Relaxed structures from a DFT study of K on Cu's site in Cu2O (Pn-3m)

They can include metastable forms and reference structures, such as a clean host or a free molecule. Learned potentials proposed many of the starting structures, and made any amorphous part.

A periodic cell (Cu35KO18), relaxed in r2SCAN:
54
Lattice="0 -4.2466 -8.4931 -8.4931 0 4.2466 -4.2466 8.4931 0" pbc="T T T"
O -3.243 1.091 -7.414
Cu -4.223 -2.131 -6.412
Cu -2.166 0.015 -6.383
Cu -4.281 2.027 -6.233
Cu -6.624 4.246 -6.1
O -5.28 -1.027 -5.405
O -1.13 -1.043 -5.301
O -9.659 3.169 -5.325
O -5.317 3.216 -5.293
Cu -2.168 -2.185 -4.293
Cu -4.287 0.066 -4.302
Cu -6.368 2.132 -4.25
Cu -8.574 4.21 -4.272
Cu -8.493 0.007 -4.222
Cu -10.609 2.064 -4.225
Cu -2.131 2.093 -4.218
Cu -4.193 4.223 -4.242
Cu -6.152 -1.95 -4.093
O -7.398 1.053 -3.19
O -3.245 1.081 -3.172
O -7.48 5.242 -3.232
O -7.106 -2.899 -2.894
Cu -2.285 -0.25 -2.36
Cu -4.302 6.168 -2.307
Cu -6.411 4.193 -2.17
Cu -6.311 0.047 -2.093
Cu -8.477 2.08 -2.133
Cu -4.261 2.126 -2.061
Cu -8.475 6.356 -2.134
Cu -10.419 4.368 -1.969
Cu -8.237 -1.902 -1.888
O -5.502 7.125 -1.374
O -5.35 3.194 -1.053
O -5.221 -1.006 -1.046
O -9.516 3.093 -1.028
Cu -6.505 6.161 -0.222
Cu -8.551 0.028 -0.004
Cu -4.214 0.054 0.043
Cu -6.398 2.123 -0.001
Cu -2.452 2.469 0.013
Cu -8.501 4.207 0.032
Cu -4.299 4.281 -0.003
Cu -10.505 6.403 0.022
K -0.375 0.305 0.103
O -11.527 5.238 1.015
O -7.47 1.077 1.055
O -3.101 1.075 1.073
O -7.485 5.334 1.08
Cu -6.351 -0.005 2.016
Cu -8.487 2.323 1.957
Cu -6.407 4.268 2.103
Cu -8.523 6.424 2.119
Cu -10.543 4.199 2.154
O -9.526 3.132 3.25

A periodic cell (Cu35KO18), relaxed in r2SCAN:
54
Lattice="0 -4.2466 -8.4931 -8.4931 0 4.2466 -4.2466 8.4931 0" pbc="T T T"
K -0.015 -4.243 -8.485
O -3.203 1.072 -7.438
Cu -4.205 -2.141 -6.393
Cu -2.149 0.016 -6.372
Cu -4.244 1.978 -6.225
Cu -6.486 4.251 -6.195
O -5.243 -1.034 -5.379
O -1.144 -1.035 -5.266
O -9.643 3.172 -5.329
O -5.288 3.182 -5.311
Cu -2.176 -2.189 -4.274
Cu -4.244 0.062 -4.287
Cu -6.349 2.122 -4.256
Cu -8.536 4.199 -4.296
Cu -4.197 4.219 -4.256
Cu -8.483 0.008 -4.245
Cu -10.503 1.971 -4.248
Cu -2.122 2.12 -4.247
Cu -6.156 -1.914 -4.072
O -7.395 1.054 -3.201
O -3.228 1.126 -3.185
O -7.492 5.237 -3.22
O -7.122 -2.856 -2.881
Cu -2.317 -0.195 -2.317
Cu -4.396 6.148 -2.334
Cu -8.469 2.096 -2.155
Cu -6.414 4.188 -2.164
Cu -6.321 0.057 -2.09
Cu -4.267 2.152 -2.09
Cu -8.487 6.367 -2.131
Cu -8.318 -1.91 -1.925
Cu -10.414 4.438 -1.936
O -5.599 7.094 -1.385
O -9.509 3.119 -1.058
O -5.236 -0.996 -1.042
O -5.34 3.198 -1.048
Cu -6.576 6.161 -0.192
Cu -8.532 0.022 0.004
Cu -4.199 0.046 0.036
Cu -6.384 2.126 0.004
Cu -2.241 2.285 0
Cu -8.489 4.185 0.039
Cu -4.249 4.24 -0.003
Cu -10.545 6.427 0.015
O -11.574 5.271 1.008
O -7.445 1.066 1.056
O -3.097 1.073 1.076
O -7.489 5.289 1.123
Cu -6.262 -0.005 1.952
Cu -8.482 2.268 1.978
Cu -10.576 4.225 2.125
Cu -6.369 4.247 2.118
Cu -8.532 6.394 2.138
O -9.526 3.169 3.193

A periodic cell (Cu79KO40), relaxed in r2SCAN:
120
Lattice="4.2466 8.4931 8.4931 8.4931 -4.2466 8.4931 4.2466 8.4931 -8.4931" pbc="T T T"
Cu 4.273 8.468 -4.26
Cu 6.389 6.311 -4.242
Cu 6.469 10.635 -4.222
O 5.323 5.265 -3.18
O 5.36 9.533 -3.229
Cu 6.367 12.655 -2.199
Cu 6.378 4.199 -2.122
Cu 4.264 6.337 -2.134
Cu 8.5 6.355 -2.089
Cu 6.384 8.471 -2.14
Cu 8.515 10.58 -2.123
O 3.232 3.236 -1.165
O 7.454 11.658 -1.083
O 7.415 7.416 -1.05
Cu 4.267 4.276 -0.057
Cu 8.487 4.21 0.005
Cu 6.347 6.357 0.003
Cu 10.275 6.684 0.003
Cu 4.254 8.485 -0.032
Cu 8.45 8.517 0.001
Cu 6.391 10.603 -0.024
Cu 10.621 10.594 0.022
Cu 8.492 12.726 -0.002
Cu 2.354 2.281 0.126
K 12.362 4.529 0.081
O 5.312 1.049 1.031
O 9.598 5.259 1.028
O 5.297 9.565 1.026
O 5.295 5.299 1.068
O 9.512 9.579 1.067
O 9.547 13.801 1.061
O 1.418 1.315 1.327
Cu 8.473 2.124 2.122
Cu 4.324 2.151 2.134
Cu 6.348 4.221 2.119
Cu 2.186 4.295 2.143
Cu 8.517 6.336 2.062
Cu 4.23 6.368 2.115
Cu 6.364 8.51 2.081
Cu 10.572 8.47 2.082
Cu 8.455 10.632 2.129
Cu 10.605 12.721 2.111
Cu 8.495 14.749 2.228
Cu 2.364 0.116 2.278
Cu 13.019 6.556 2.333
Cu 10.359 4.21 2.361
O 7.463 7.441 3.091
O 3.268 -1.145 3.246
O 3.267 3.228 3.201
O 7.411 3.172 3.192
O 11.686 3.188 3.163
O 11.605 7.392 3.153
O 11.662 11.642 3.158
O 7.404 11.694 3.19
Cu 8.454 -0.027 4.223
Cu 10.62 2.124 4.218
Cu 4.367 4.246 4.238
Cu 8.494 4.218 4.248
Cu 10.593 6.307 4.235
Cu 6.466 6.373 4.196
Cu 8.475 8.484 4.213
Cu 12.671 8.452 4.214
Cu 6.361 10.6 4.23
Cu 10.617 10.575 4.227
Cu 8.497 12.733 4.235
Cu 12.696 12.737 4.214
Cu 4.303 -0.045 4.293
Cu 6.371 2.092 4.255
O 9.532 1.057 5.242
O 13.776 9.474 5.243
O 5.488 5.264 5.274
O 9.537 5.281 5.332
O 5.303 9.543 5.296
O 9.557 9.509 5.283
O 13.755 13.801 5.279
O 5.361 1.017 5.353
Cu 14.688 12.467 6.123
Cu 8.503 -1.958 6.181
Cu 4.207 6.181 6.199
Cu 10.602 0.006 6.298
Cu 12.781 6.329 6.324
Cu 6.435 8.477 6.272
Cu 10.633 8.457 6.335
Cu 12.708 10.538 6.317
Cu 8.512 10.6 6.323
Cu 6.413 -0.059 6.414
Cu 8.515 2.087 6.364
Cu 6.457 4.181 6.385
Cu 10.637 4.235 6.362
Cu 8.476 6.36 6.376
O 15.703 11.345 7.12
O 11.698 3.162 7.406
O 7.401 7.424 7.424
O 11.702 7.383 7.372
O 11.699 11.634 7.415
O 7.461 -1.145 7.475
O 7.479 3.116 7.468
Cu 14.712 10.37 8.275
Cu 10.636 6.34 8.439
Cu 8.51 -0.016 8.484
Cu 10.63 2.113 8.474
Cu 8.517 4.222 8.494
Cu 6.422 6.295 8.49
Cu 12.716 8.436 8.482
Cu 8.495 8.481 8.461
Cu 10.617 10.602 8.471
O 9.576 1.053 9.539
O 9.585 5.299 9.52
O 13.736 9.509 9.566
Cu 8.509 2.11 10.597
Cu 10.63 4.228 10.583
Cu 8.533 6.331 10.607
Cu 12.718 6.363 10.581
Cu 10.6 8.477 10.591
Cu 14.836 8.488 10.612
O 11.665 3.177 11.67
O 11.648 7.404 11.65
Cu 10.575 2.062 12.664
Cu 12.738 4.247 12.712
Cu 10.617 6.342 12.738

A periodic cell (Cu35KO18), relaxed in HSE06:
54
Lattice="0 -4.2466 -8.4931 -8.4931 0 4.2466 -4.2466 8.4931 0" pbc="T T T"
K -0.085 -4.199 -8.459
O -3.211 1.08 -7.413
Cu -4.245 -2.1 -6.381
Cu -2.154 0.022 -6.351
Cu -4.263 2.051 -6.272
Cu -6.468 4.259 -6.233
O -5.298 -1.007 -5.373
O -1.143 -1.027 -5.251
O -9.669 3.188 -5.324
O -5.319 3.188 -5.301
Cu -2.196 -2.164 -4.262
Cu -4.272 0.042 -4.268
Cu -8.581 4.214 -4.27
Cu -4.207 4.237 -4.275
Cu -8.493 -0.026 -4.241
Cu -10.606 2.058 -4.243
Cu -6.381 2.127 -4.245
Cu -2.132 2.112 -4.238
Cu -6.214 -1.95 -4.11
O -7.416 1.036 -3.202
O -3.248 1.118 -3.19
O -7.503 5.243 -3.223
O -7.116 -2.866 -2.85
Cu -2.293 -0.152 -2.292
Cu -4.336 6.202 -2.307
Cu -6.418 4.208 -2.163
Cu -4.247 -2.121 -2.136
Cu -6.324 0.054 -2.093
Cu -8.463 2.074 -2.13
Cu -4.281 2.165 -2.112
Cu -10.441 4.361 -1.963
Cu -8.352 -1.937 -1.925
O -5.591 7.103 -1.388
O -5.33 3.222 -1.057
O -5.227 -0.985 -1.048
O -9.501 3.1 -1.038
Cu -6.548 6.206 -0.154
Cu -8.535 0.03 0.027
Cu -4.183 0.052 0.024
Cu -6.378 2.151 -0.006
Cu -2.227 2.244 0.028
Cu -8.503 4.218 0.023
Cu -4.262 4.273 0.002
Cu -10.531 6.427 -0.002
O -11.575 5.283 0.99
O -7.449 1.106 1.053
O -3.141 1.091 1.108
O -7.515 5.319 1.112
Cu -6.353 0.028 2.034
Cu -8.509 2.222 2.043
Cu -10.589 4.231 2.11
Cu -6.407 4.281 2.118
Cu -8.571 6.392 2.142
O -9.569 3.164 3.201

A periodic cell (Cu35KO18), relaxed in DD-RSH-CAM:
54
Lattice="0 -4.2466 -8.4931 -8.4931 0 4.2466 -4.2466 8.4931 0" pbc="T T T"
O -3.211 1.074 -7.425
Cu -4.239 -2.098 -6.375
Cu -2.153 0.027 -6.351
Cu -4.264 2.062 -6.305
Cu -6.435 4.258 -6.267
O -5.295 -1.013 -5.361
O -9.661 3.179 -5.328
O -5.318 3.177 -5.314
O -1.14 -1.015 -5.245
Cu -2.195 -2.155 -4.258
Cu -4.268 0.045 -4.268
Cu -10.616 2.063 -4.25
Cu -8.582 4.213 -4.272
Cu -4.213 4.234 -4.285
Cu -8.486 -0.02 -4.236
Cu -6.378 2.121 -4.248
Cu -2.131 2.119 -4.244
Cu -6.225 -1.953 -4.108
O -7.408 1.038 -3.191
O -3.244 1.124 -3.196
O -7.507 5.246 -3.23
O -7.133 -2.865 -2.85
Cu -2.292 -0.134 -2.281
Cu -4.349 6.208 -2.303
Cu -6.421 4.212 -2.167
Cu -4.247 -2.123 -2.134
Cu -6.318 0.047 -2.085
Cu -8.462 2.077 -2.128
Cu -4.283 2.167 -2.119
Cu -10.454 4.362 -1.967
Cu -8.374 -1.94 -1.931
O -5.603 7.11 -1.382
O -5.338 3.214 -1.063
O -5.222 -0.989 -1.035
O -9.506 3.108 -1.047
Cu -6.544 6.212 -0.139
Cu -8.533 0.037 0.041
K -0.064 0.032 0.019
Cu -4.177 0.052 0.03
Cu -6.378 2.149 0.002
Cu -2.194 2.225 0.026
Cu -8.503 4.213 0.022
Cu -4.271 4.27 -0.007
Cu -10.539 6.423 -0.002
O -11.595 5.287 0.99
O -7.447 1.109 1.074
O -3.135 1.098 1.108
O -7.508 5.304 1.113
Cu -6.36 0.026 2.054
Cu -8.51 2.208 2.074
Cu -10.598 4.239 2.105
Cu -6.401 4.271 2.123
Cu -8.566 6.379 2.139
O -9.57 3.181 3.199
